Relaxed structures: RbPbI2Br

Hydrostatic pressure was applied to RbPbI2Br. The atoms and the lattice relaxed at each pressure.

RbPbI2Br (P4/mmm), at 1 GPa, relaxed in PBEsol (GPAW):
{"group": "P4/mmm", "cell": {"a": 6.17, "c": 5.729}, "sites": [["Br", "1b", 0, 0, 0.5], ["I", "2f", 0, 0.5, 0], ["Pb", "1a", 0, 0, 0], ["Rb", "1d", 0.5, 0.5, 0.5]]}

RbPbI2Br (P4/mmm), at 2 GPa, relaxed in PBEsol (GPAW):
{"group": "P4/mmm", "cell": {"a": 6.087, "c": 5.658}, "sites": [["Br", "1b", 0, 0, 0.5], ["I", "2f", 0, 0.5, 0], ["Pb", "1a", 0, 0, 0], ["Rb", "1d", 0.5, 0.5, 0.5]]}

RbPbI2Br (P4/mmm), at 3 GPa, relaxed in PBEsol (GPAW):
{"group": "P4/mmm", "cell": {"a": 6.017, "c": 5.597}, "sites": [["Br", "1b", 0, 0, 0.5], ["I", "2f", 0, 0.5, 0], ["Pb", "1a", 0, 0, 0], ["Rb", "1d", 0.5, 0.5, 0.5]]}

RbPbI2Br (P4/mmm), at 4 GPa, relaxed in PBEsol (GPAW):
{"group": "P4/mmm", "cell": {"a": 5.957, "c": 5.544}, "sites": [["Br", "1b", 0, 0, 0.5], ["I", "2f", 0, 0.5, 0], ["Pb", "1a", 0, 0, 0], ["Rb", "1d", 0.5, 0.5, 0.5]]}
